Relaxed structures: Fe2CoPdNi4

A uniaxial stress strained Fe2CoPdNi4 along [010]. Positive strain is tensile. Indices refer to the conventional cell of the ordered crystal (C2/m). On the tetragonal axes of the simpler crystal in which Co and Ni aren't told apart, [010] is of the type <110>. The atoms and the rest of the lattice relaxed, so that the only stress is the imposed one.

Fe2CoPdNi4 (C2/m), -1.5% uniaxial strain along [010], spin-polarized, relaxed in PBE (VASP):
{"group": "C2/m", "cell": {"a": 7.196, "b": 7.085, "c": 5.139, "beta": 134.32}, "sites": [["Co", "2b", 0, 0.5, 0], ["Fe", "4e", 0.25, 0.25, 0], ["Ni", "2a", 0, 0, 0], ["Ni", "2d", 0, 0.5, 0.5], ["Ni", "4f", 0.25, 0.25, 0.5], ["Pd", "2c", 0, 0, 0.5]]}

Fe2CoPdNi4 (C2/m), -0.75% uniaxial strain along [010], spin-polarized, relaxed in PBE (VASP):
{"group": "C2/m", "cell": {"a": 7.169, "b": 7.139, "c": 5.124, "beta": 134.28}, "sites": [["Co", "2b", 0, 0.5, 0], ["Fe", "4e", 0.25, 0.25, 0], ["Ni", "2a", 0, 0, 0], ["Ni", "2d", 0, 0.5, 0.5], ["Ni", "4f", 0.25, 0.25, 0.5], ["Pd", "2c", 0, 0, 0.5]]}

Fe2CoPdNi4 (C2/m), +0.75% uniaxial strain along [010], spin-polarized, relaxed in PBE (VASP):
{"group": "C2/m", "cell": {"a": 7.117, "b": 7.247, "c": 5.096, "beta": 134.2}, "sites": [["Co", "2b", 0, 0.5, 0], ["Fe", "4e", 0.25, 0.25, 0], ["Ni", "2a", 0, 0, 0], ["Ni", "2d", 0, 0.5, 0.5], ["Ni", "4f", 0.25, 0.25, 0.5], ["Pd", "2c", 0, 0, 0.5]]}

Fe2CoPdNi4 (C2/m), +1.5% uniaxial strain along [010], spin-polarized, relaxed in PBE (VASP):
{"group": "C2/m", "cell": {"a": 7.092, "b": 7.301, "c": 5.083, "beta": 134.15}, "sites": [["Co", "2b", 0, 0.5, 0], ["Fe", "4e", 0.25, 0.25, 0], ["Ni", "2a", 0, 0, 0], ["Ni", "2d", 0, 0.5, 0.5], ["Ni", "4f", 0.25, 0.25, 0.5], ["Pd", "2c", 0, 0, 0.5]]}

Fe2CoPdNi4 (C2/m), +1.5% uniaxial strain along [010], other dimensions held, spin-polarized, relaxed in PBE (VASP):
{"group": "C2/m", "cell": {"a": 7.142, "b": 7.301, "c": 5.11, "beta": 134.24}, "sites": [["Co", "2b", 0, 0.5, 0], ["Fe", "4e", 0.25, 0.25, 0], ["Ni", "2a", 0, 0, 0], ["Ni", "2d", 0, 0.5, 0.5], ["Ni", "4f", 0.25, 0.25, 0.5], ["Pd", "2c", 0, 0, 0.5]]}
